Relaxed structures: TaSbO5

In TaSbO5 at 20 GPa, every O atom was replaced by S or Se. Each began in the structure of TaSbO5, and the atoms and the lattice relaxed at 20 GPa within its symmetry.

TaSbO5 (Cmmm), at 20 GPa, relaxed in LDA (SIESTA):
{"group": "Cmmm", "cell": {"a": 7.445, "b": 7.876, "c": 7.346}, "sites": [["O", "2a", 0, 0, 0], ["O", "2c", 0, 0.5, 0.5], ["O", "4e", 0.25, 0.25, 0], ["O", "4f", 0.25, 0.25, 0.5], ["O", "8n", 0, 0.209, 0.2537], ["Sb", "4j", 0, 0.267, 0.5], ["Ta", "4i", 0, 0.2234, 0]]}

TaSbSe5 (Cmmm), at 20 GPa, relaxed in PBE (VASP):
{"group": "Cmmm", "cell": {"a": 7.786, "b": 9.528, "c": 9.321}, "sites": [["Sb", "4h", 0.1631, 0, 0.5], ["Se", "2a", 0, 0, 0], ["Se", "2c", 0, 0.5, 0.5], ["Se", "4e", 0.25, 0.25, 0], ["Se", "4f", 0.25, 0.25, 0.5], ["Se", "8o", 0.1886, 0.5, 0.2556], ["Ta", "4g", 0.1934, 0.5, 0]]}

TaSbSe5 (Cmmm), at 20 GPa, relaxed in LDA (SIESTA):
{"group": "Cmmm", "cell": {"a": 7.696, "b": 9.463, "c": 9.316}, "sites": [["Sb", "4h", 0.162, 0, 0.5], ["Se", "2a", 0, 0, 0], ["Se", "2c", 0, 0.5, 0.5], ["Se", "4e", 0.25, 0.25, 0], ["Se", "4f", 0.25, 0.25, 0.5], ["Se", "8o", 0.1927, 0.5, 0.2527], ["Ta", "4g", 0.1911, 0.5, 0]]}
